Relaxed structures: InAlAs2

The amount of Sn in InAlAs2 was varied, by putting it in place of one In atom in cells of 32 and 16 atoms. In each cell the atoms and the lattice relaxed.

Sn substituting for In in InAlAs2 (P-4m2), 12.5% Sn, relaxed in PBEsol (VASP):
{"group": "I-42m", "cell": {"a": 11.776, "c": 11.824}, "sites": [["Al", "16j", 0.0012, 0.2508, 0.7491], ["As", "8i", 0.125, 0.125, 0.6351], ["As", "8i", 0.1272, 0.1272, 0.1377], ["As", "16j", 0.1247, 0.3749, 0.3645], ["In", "2b", 0, 0, 0.5], ["In", "4c", 0, 0.5, 0], ["In", "8i", 0.2492, 0.2492, 0.4987], ["Sn", "2a", 0, 0, 0]]}

Sn substituting for In in InAlAs2 (P-4m2), 25% Sn, relaxed in PBEsol (VASP):
{"group": "I-4m2", "cell": {"a": 8.318, "c": 11.89}, "sites": [["Al", "8h", 0.2487, 0.2513, 0.25], ["As", "8i", 0, 0.2495, 0.3647], ["As", "8i", 0, 0.2542, 0.862], ["In", "2b", 0, 0, 0.5], ["In", "4f", 0, 0.5, 0.0014], ["Sn", "2a", 0, 0, 0]]}
